Relaxed structures: Lu2Ti2O7

Biaxial strain was applied to Lu2Ti2O7 in the (001) plane. Positive strain is tensile. Indices refer to the conventional cell of the ordered crystal (Fd-3m). The atoms and the rest of the lattice relaxed, so that the only stress is the imposed one.

Lu2Ti2O7 (Fd-3m), relaxed in PBEsol (VASP):
{"group": "Fd-3m", "origin": 2, "cell": {"a": 9.918}, "sites": [["Lu", "16c", 0, 0, 0], ["O", "8a", 0.125, 0.125, 0.125], ["O", "48f", 0.0844, 0.375, 0.875], ["Ti", "16d", 0, 0, 0.5]]}

Lu2Ti2O7 (Fd-3m), -1% biaxial strain in the (001) plane, relaxed in PBEsol (VASP):
{"group": "I4_1/amd", "origin": 2, "cell": {"a": 6.943, "c": 9.985}, "sites": [["Lu", "8d", 0, 0, 0.5], ["O", "4b", 0, 0.25, 0.375], ["O", "8e", 0, 0.25, 0.0852], ["O", "16g", 0.2096, 0.0404, 0.875], ["Ti", "8c", 0, 0, 0]]}

Lu2Ti2O7 (Fd-3m), -2% biaxial strain in the (001) plane, relaxed in PBEsol (VASP):
{"group": "I4_1/amd", "origin": 2, "cell": {"a": 6.873, "c": 10.053}, "sites": [["Lu", "8d", 0, 0, 0.5], ["O", "4b", 0, 0.25, 0.375], ["O", "8e", 0, 0.25, 0.0859], ["O", "16g", 0.2097, 0.0403, 0.875], ["Ti", "8c", 0, 0, 0]]}

Lu2Ti2O7 (Fd-3m), -3% biaxial strain in the (001) plane, relaxed in PBEsol (VASP):
{"group": "I4_1/amd", "origin": 2, "cell": {"a": 6.803, "c": 10.122}, "sites": [["Lu", "8d", 0, 0, 0.5], ["O", "4b", 0, 0.25, 0.375], ["O", "8e", 0, 0.25, 0.0867], ["O", "16g", 0.2097, 0.0403, 0.875], ["Ti", "8c", 0, 0, 0]]}

Lu2Ti2O7 (Fd-3m), -3% biaxial strain in the (001) plane, other dimensions held, relaxed in PBEsol (VASP):
{"group": "I4_1/amd", "origin": 2, "cell": {"a": 6.803, "c": 9.918}, "sites": [["Lu", "8d", 0, 0, 0.5], ["O", "4b", 0, 0.25, 0.375], ["O", "8e", 0, 0.25, 0.087], ["O", "16g", 0.2106, 0.0394, 0.875], ["Ti", "8c", 0, 0, 0]]}
